Relaxed structures: Ba5Al6

One point defect at a time was put into Ba5Al6: Al-on-Ba antisite (14-fold site); Ba vacancy (16-fold site); Ba interstitial. The perfect cell has 33 atoms. Its lattice was held, and the atoms relaxed.

Ba5Al6 (P-6m2), relaxed in r2SCAN+D4:
{"group": "P-6m2", "cell": {"a": 6.017, "c": 11.315}, "sites": [["Al", "1e", "2/3", "1/3", 0], ["Al", "2g", 0, 0, 0.3246], ["Al", "3k", 0.177, 0.354, 0.5], ["Ba", "1a", 0, 0, 0], ["Ba", "2h", "1/3", "2/3", 0.2056], ["Ba", "2i", "2/3", "1/3", 0.3297]]}

A neutral Al-on-Ba antisite (14-fold site) in Ba5Al6 (P-6m2), 33-atom cell, relaxed in r2SCAN:
{"group": "P31m", "cell": {"a": 10.486, "c": 11.318}, "sites": [["Al", "1a", 0, 0, 0.0002], ["Al", "1a", 0, 0, 0.3989], ["Al", "2b", "1/3", "2/3", 0.9816], ["Al", "3c", 0, 0.4756, 0.4961], ["Al", "3c", 0, 0.6572, 0.3271], ["Al", "3c", 0, 0.6627, 0.6712], ["Al", "6d", 0.1525, 0.3173, 0.4977], ["Ba", "1a", 0, 0, 0.6932], ["Ba", "2b", "1/3", "2/3", 0.3179], ["Ba", "2b", "1/3", "2/3", 0.6592], ["Ba", "3c", 0, 0.2787, 0.2107], ["Ba", "3c", 0, 0.3384, 0.7954], ["Ba", "3c", 0, 0.6539, 0.0009]]}

A neutral Al-on-Ba antisite (14-fold site) in Ba5Al6 (P-6m2), 33-atom cell, relaxed in PBEsol:
{"group": "P31m", "cell": {"a": 10.298, "c": 11.107}, "sites": [["Al", "1a", 0, 0, 0.0008], ["Al", "1a", 0, 0, 0.3891], ["Al", "2b", "1/3", "2/3", 0.9841], ["Al", "3c", 0, 0.4823, 0.4967], ["Al", "3c", 0, 0.6603, 0.3188], ["Al", "3c", 0, 0.6648, 0.6798], ["Al", "6d", 0.1553, 0.3216, 0.4979], ["Ba", "1a", 0, 0, 0.6879], ["Ba", "2b", "1/3", "2/3", 0.3211], ["Ba", "2b", "1/3", "2/3", 0.6628], ["Ba", "3c", 0, 0.2861, 0.2086], ["Ba", "3c", 0, 0.3368, 0.7951], ["Ba", "3c", 0, 0.6559, 0.0007]]}

A neutral Al-on-Ba antisite (14-fold site) in Ba5Al6 (P-6m2), 33-atom cell, relaxed in r2SCAN+D4:
{"group": "P31m", "cell": {"a": 10.421, "c": 11.315}, "sites": [["Al", "1a", 0, 0, 0.0006], ["Al", "1a", 0, 0, 0.3985], ["Al", "2b", "1/3", "2/3", 0.9825], ["Al", "3c", 0, 0.4778, 0.4962], ["Al", "3c", 0, 0.6578, 0.3252], ["Al", "3c", 0, 0.6634, 0.6727], ["Al", "6d", 0.1534, 0.3178, 0.4974], ["Ba", "1a", 0, 0, 0.6931], ["Ba", "2b", "1/3", "2/3", 0.3185], ["Ba", "2b", "1/3", "2/3", 0.6601], ["Ba", "3c", 0, 0.2808, 0.2102], ["Ba", "3c", 0, 0.3385, 0.7952], ["Ba", "3c", 0, 0.6545, 0.0008]]}

A neutral Ba vacancy (16-fold site) in Ba5Al6 (P-6m2), 33-atom cell, relaxed in r2SCAN:
{"group": "P31m", "cell": {"a": 10.486, "c": 11.318}, "sites": [["Al", "3c", 0, 0.1555, 0.499], ["Al", "3c", 0, 0.3339, 0.6753], ["Al", "3c", 0, 0.3442, 0.3335], ["Al", "3c", 0, 0.6346, 0.9861], ["Al", "6d", 0.1796, 0.5149, 0.5034], ["Ba", "1a", 0, 0, 0.7806], ["Ba", "2b", "1/3", "2/3", 0.2079], ["Ba", "2b", "1/3", "2/3", 0.8058], ["Ba", "3c", 0, 0.3026, 0.0104], ["Ba", "3c", 0, 0.6654, 0.667], ["Ba", "3c", 0, 0.6868, 0.3174]]}

A neutral Ba vacancy (16-fold site) in Ba5Al6 (P-6m2), 33-atom cell, relaxed in PBEsol:
{"group": "P31m", "cell": {"a": 10.298, "c": 11.107}, "sites": [["Al", "3c", 0, 0.1594, 0.499], ["Al", "3c", 0, 0.3343, 0.6856], ["Al", "3c", 0, 0.3447, 0.3242], ["Al", "3c", 0, 0.6303, 0.9862], ["Al", "6d", 0.1762, 0.5115, 0.5034], ["Ba", "1a", 0, 0, 0.7782], ["Ba", "2b", "1/3", "2/3", 0.2053], ["Ba", "2b", "1/3", "2/3", 0.8058], ["Ba", "3c", 0, 0.2977, 0.0096], ["Ba", "3c", 0, 0.6656, 0.6682], ["Ba", "3c", 0, 0.6844, 0.3186]]}

A neutral Ba vacancy (16-fold site) in Ba5Al6 (P-6m2), 33-atom cell, relaxed in r2SCAN+D4:
{"group": "P31m", "cell": {"a": 10.421, "c": 11.315}, "sites": [["Al", "3c", 0, 0.1572, 0.4991], ["Al", "3c", 0, 0.3339, 0.6778], ["Al", "3c", 0, 0.3445, 0.3312], ["Al", "3c", 0, 0.6338, 0.9864], ["Al", "6d", 0.178, 0.5133, 0.5034], ["Ba", "1a", 0, 0, 0.7807], ["Ba", "2b", "1/3", "2/3", 0.2068], ["Ba", "2b", "1/3", "2/3", 0.8058], ["Ba", "3c", 0, 0.3019, 0.0101], ["Ba", "3c", 0, 0.6657, 0.6676], ["Ba", "3c", 0, 0.6865, 0.3173]]}

A neutral Ba interstitial in Ba5Al6 (P-6m2), 33-atom cell, relaxed in r2SCAN:
34
Lattice="0 10.4863 0 -9.0814 -5.2431 0 0 0 11.3181" pbc="T T T"
Ba -8.111 -3.82 0
Al -3.775 -1.831 0
Ba -6.164 0.322 0
Al -6.291 3.715 0
Al -0.23 4.309 0
Ba -3.289 5.302 0
Ba -0.676 9.063 0
Ba -2.982 1.805 2.314
Ba -8.899 1.583 2.56
Ba -5.747 7.04 2.561
Al -9.004 5.282 3.515
Ba -8.995 -1.742 3.748
Al -5.932 0.022 3.722
Ba -5.979 3.536 3.711
Al -2.912 5.251 3.723
Ba -2.917 8.786 3.748
Al -5.958 -1.855 5.659
Al -1.452 0.921 5.659
Al -7.553 0.974 5.659
Al -4.293 0.98 5.659
Al -2.923 3.352 5.659
Al -8.978 3.517 5.659
Al -7.463 6.142 5.659
Al -4.548 6.18 5.659
Al -1.299 6.213 5.659
Ba -8.995 -1.742 7.57
Al -5.932 0.022 7.596
Ba -5.979 3.536 7.607
Al -2.912 5.251 7.595
Ba -2.917 8.786 7.57
Al -9.004 5.282 7.803
Ba -8.899 1.583 8.758
Ba -5.747 7.04 8.758
Ba -2.982 1.805 9.004

A neutral Ba interstitial in Ba5Al6 (P-6m2), 33-atom cell, relaxed in PBEsol:
34
Lattice="0 10.2982 0 -8.9185 -5.1491 0 0 0 11.1074" pbc="T T T"
Ba -7.999 -3.709 0
Al -3.791 -1.753 0
Ba -6.115 0.371 0
Al -6.261 3.698 0
Al -0.305 4.286 0
Ba -3.307 5.234 0
Ba -0.715 8.897 0
Ba -2.909 1.761 2.259
Ba -8.716 1.57 2.514
Ba -5.648 6.887 2.512
Al -8.822 5.175 3.374
Al -5.803 0.002 3.55
Ba -5.854 3.462 3.639
Al -2.833 5.148 3.55
Ba -8.819 -1.714 3.663
Ba -2.854 8.618 3.663
Al -5.826 -1.8 5.554
Al -7.369 0.919 5.554
Al -4.233 0.939 5.554
Al -1.406 0.894 5.554
Al -2.859 3.32 5.554
Al -8.806 3.443 5.554
Al -7.314 6.028 5.554
Al -4.41 6.045 5.554
Al -1.283 6.069 5.554
Ba -8.819 -1.714 7.444
Ba -2.854 8.618 7.445
Ba -5.854 3.462 7.469
Al -5.803 0.002 7.557
Al -2.833 5.148 7.557
Al -8.822 5.175 7.733
Ba -8.716 1.57 8.594
Ba -5.648 6.887 8.596
Ba -2.909 1.761 8.849

A neutral Ba interstitial in Ba5Al6 (P-6m2), 33-atom cell, relaxed in r2SCAN+D4:
34
Lattice="0 10.4213 0 -9.0251 -5.2106 0 0 0 11.315" pbc="T T T"
Ba -8.05 -3.797 0
Al -3.75 -1.803 0
Ba -6.134 0.327 0
Al -6.251 3.692 0
Al -0.243 4.273 0
Ba -3.278 5.273 0
Ba -0.666 8.995 0
Ba -2.964 1.794 2.305
Ba -8.843 1.574 2.563
Ba -5.713 6.996 2.563
Al -8.947 5.249 3.516
Ba -8.94 -1.731 3.743
Al -5.894 0.021 3.706
Ba -5.939 3.512 3.71
Al -2.893 5.219 3.706
Ba -2.899 8.732 3.743
Al -5.918 -1.833 5.658
Al -1.445 0.917 5.658
Al -7.498 0.961 5.658
Al -4.276 0.97 5.658
Al -2.906 3.343 5.658
Al -8.922 3.491 5.658
Al -7.413 6.105 5.658
Al -4.509 6.138 5.658
Al -1.299 6.166 5.658
Ba -8.94 -1.731 7.572
Al -5.894 0.021 7.609
Ba -5.939 3.512 7.605
Al -2.893 5.219 7.609
Ba -2.899 8.732 7.572
Al -8.947 5.249 7.799
Ba -8.843 1.574 8.753
Ba -5.713 6.996 8.752
Ba -2.964 1.794 9.01
